Hexagonal Pd6SnTe2 from first principles

The starting structure is a calculated one from the Alexandria database (agm005760372).

PBEsol: plane-wave DFT (our DFT code), gave the structure
HSE06: hybrid DFT (our DFT code), at the PBEsol geometry
SevenNet-l3i5: machine-learned potential, relaxed for itself

Computing times, on virtual CPUs of a shared AMD EPYC server
Method | k-points | One run
PBEsol (our DFT code) | 5×5×10 | 44 s on 1 CPU
r2SCAN (VASP) | 5×5×10 | not given
HSE06 (our DFT code) | 5×5×10 | 54 s on 8 CPUs
SevenNet-l3i5 | n/a | under 1 s on 1 CPU
One run is the wall time to compute the 9-atom cell from scratch, at fixed geometry with those k-points, plus any analysis of its bands, orbitals and charges, which differs between methods.

HSE06 tends to make a metal's bands too wide and its moments too large, so a GGA is often nearer to measurement. The density of states is a broadened average over interpolated bands, and can be 20% or more from the value at the Fermi level itself.

Property | Method and value
Formation energy (eV/atom) | PBEsol gives −0.356, SevenNet-l3i5 gives −0.388
Volume per atom (Å³) | PBEsol gives 17.16, SevenNet-l3i5 gives 17.90
Bulk modulus (GPa) | PBEsol gives 144, SevenNet-l3i5 gives 131
Density of states at E_F (states/eV per atom) | PBEsol gives 0.43, HSE06 gives 0.34
Shear modulus (GPa) | PBEsol gives 28, SevenNet-l3i5 gives 19
Debye temperature from elasticity (K) | PBEsol gives 209, SevenNet-l3i5 gives 176
Highest phonon at Γ (cm⁻¹) | PBEsol gives 188, SevenNet-l3i5 gives 188

It has no band gap in PBEsol. It has none in HSE06 either.

At 0 K, PBEsol finds no imaginary vibration at the zone centre.

{"space_group": "P-62m (No. 189)", "abc_angstrom": [7.476, 7.476, 3.191], "angles": [90, 90, 120], "sites": [["Pd", "3g", 0, 0.3677, 0.5], ["Pd", "3f", 0, 0.7062, 0], ["Sn", "1b", 0, 0, 0.5], ["Te", "2c", 0.3333, 0.6667, 0]]}